Relaxed structures: Ni2CuIn

In Ni2CuIn, a fraction x of the Ni atoms was replaced by Co. Every composition used one cell of 8 atoms with 4 of these sites, and the atoms and the lattice relaxed.

Ni2CuIn (P4/mmm), relaxed in vdW-DF2 (VASP):
{"group": "P4/mmm", "cell": {"a": 3.984, "c": 3.704}, "sites": [["Cu", "1a", 0, 0, 0], ["In", "1c", 0.5, 0.5, 0], ["Ni", "2e", 0, 0.5, 0.5]]}

Ni2CuIn (P4/mmm), relaxed in optB86b-vdW (VASP):
{"group": "P4/mmm", "cell": {"a": 3.833, "c": 3.565}, "sites": [["Cu", "1a", 0, 0, 0], ["In", "1c", 0.5, 0.5, 0], ["Ni", "2e", 0, 0.5, 0.5]]}

CoNi3Cu2In2 (Fmmm), spin-polarized, relaxed in PBEsol (our DFT code):
{"group": "Fmmm", "cell": {"a": 7.09, "b": 7.568, "c": 7.604}, "sites": [["Co", "4b", 0, 0, 0.5], ["Cu", "8d", 0.25, 0, 0.25], ["In", "8e", 0.25, 0.25, 0], ["Ni", "4a", 0, 0, 0], ["Ni", "8c", 0, 0.25, 0.25]]}

CoNi3Cu2In2 (Fmmm), spin-polarized, relaxed in r2SCAN+rVV10 (our DFT code):
{"group": "Fmmm", "cell": {"a": 7.232, "b": 7.462, "c": 7.671}, "sites": [["Co", "4a", 0, 0, 0], ["Cu", "8e", 0.25, 0.25, 0], ["In", "8d", 0.25, 0, 0.25], ["Ni", "4b", 0, 0, 0.5], ["Ni", "8c", 0, 0.25, 0.25]]}

CoNiCuIn (Pmmm), spin-polarized, relaxed in r2SCAN (our DFT code):
{"group": "Pmmm", "cell": {"a": 3.696, "b": 3.721, "c": 3.872}, "sites": [["Co", "1f", 0.5, 0.5, 0], ["Cu", "1a", 0, 0, 0], ["In", "1d", 0.5, 0, 0.5], ["Ni", "1g", 0, 0.5, 0.5]]}

CoNiCuIn (Pmmm), spin-polarized, relaxed in PBEsol (our DFT code):
{"group": "Pmmm", "cell": {"a": 3.552, "b": 3.781, "c": 3.804}, "sites": [["Co", "1f", 0.5, 0.5, 0], ["Cu", "1a", 0, 0, 0], ["In", "1g", 0, 0.5, 0.5], ["Ni", "1d", 0.5, 0, 0.5]]}

CoNiCuIn (Pmmm), spin-polarized, relaxed in vdW-DF2 (VASP):
{"group": "Pmmm", "cell": {"a": 3.784, "b": 3.918, "c": 3.989}, "sites": [["Co", "1f", 0.5, 0.5, 0], ["Cu", "1a", 0, 0, 0], ["In", "1g", 0, 0.5, 0.5], ["Ni", "1d", 0.5, 0, 0.5]]}

CoNiCuIn (Pmmm), spin-polarized, relaxed in optB86b-vdW (VASP):
{"group": "Pmmm", "cell": {"a": 3.557, "b": 3.823, "c": 3.851}, "sites": [["Co", "1f", 0.5, 0.5, 0], ["Cu", "1a", 0, 0, 0], ["In", "1g", 0, 0.5, 0.5], ["Ni", "1d", 0.5, 0, 0.5]]}

CoNiCuIn (Pmmm), spin-polarized, relaxed in r2SCAN+rVV10 (our DFT code):
{"group": "Pmmm", "cell": {"a": 3.682, "b": 3.705, "c": 3.852}, "sites": [["Co", "1f", 0.5, 0.5, 0], ["Cu", "1a", 0, 0, 0], ["In", "1d", 0.5, 0, 0.5], ["Ni", "1g", 0, 0.5, 0.5]]}

CoNiCuIn (Pmmm), spin-polarized, relaxed in HSE06 (our DFT code):
{"group": "Pmmm", "cell": {"a": 3.681, "b": 3.769, "c": 3.984}, "sites": [["Co", "1f", 0.5, 0.5, 0], ["Cu", "1a", 0, 0, 0], ["In", "1d", 0.5, 0, 0.5], ["Ni", "1g", 0, 0.5, 0.5]]}

Co3NiCu2In2 (Fmmm), spin-polarized, relaxed in PBEsol (our DFT code):
{"group": "Fmmm", "cell": {"a": 7.373, "b": 7.437, "c": 7.478}, "sites": [["Co", "4b", 0, 0, 0.5], ["Co", "8c", 0, 0.25, 0.25], ["Cu", "8d", 0.25, 0, 0.25], ["In", "8e", 0.25, 0.25, 0], ["Ni", "4a", 0, 0, 0]]}

Co3NiCu2In2 (Fmmm), spin-polarized, relaxed in r2SCAN+rVV10 (our DFT code) (doubtful: it relaxed to a cell whose proportions differ from the given one's by over 8%):
{"group": "Fmmm", "cell": {"a": 7.249, "b": 7.469, "c": 7.814}, "sites": [["Co", "4b", 0, 0, 0.5], ["Co", "8e", 0.25, 0.25, 0], ["Cu", "8d", 0.25, 0, 0.25], ["In", "8c", 0, 0.25, 0.25], ["Ni", "4a", 0, 0, 0]]}

Co2CuIn (P4/mmm), spin-polarized, relaxed in vdW-DF2 (VASP):
{"group": "P4/mmm", "cell": {"a": 3.834, "c": 4.03}, "sites": [["Co", "2e", 0, 0.5, 0.5], ["Cu", "1a", 0, 0, 0], ["In", "1c", 0.5, 0.5, 0]]}

Co2CuIn (P4/mmm), spin-polarized, relaxed in r2SCAN+rVV10 (our DFT code):
{"group": "P4/mmm", "cell": {"a": 3.647, "c": 4.021}, "sites": [["Co", "2e", 0, 0.5, 0.5], ["Cu", "1a", 0, 0, 0], ["In", "1c", 0.5, 0.5, 0]]}

Co2CuIn (P4/mmm), spin-polarized, relaxed in HSE06 (our DFT code):
{"group": "P4/mmm", "cell": {"a": 3.69, "c": 4.17}, "sites": [["Co", "2e", 0, 0.5, 0.5], ["Cu", "1a", 0, 0, 0], ["In", "1c", 0.5, 0.5, 0]]}
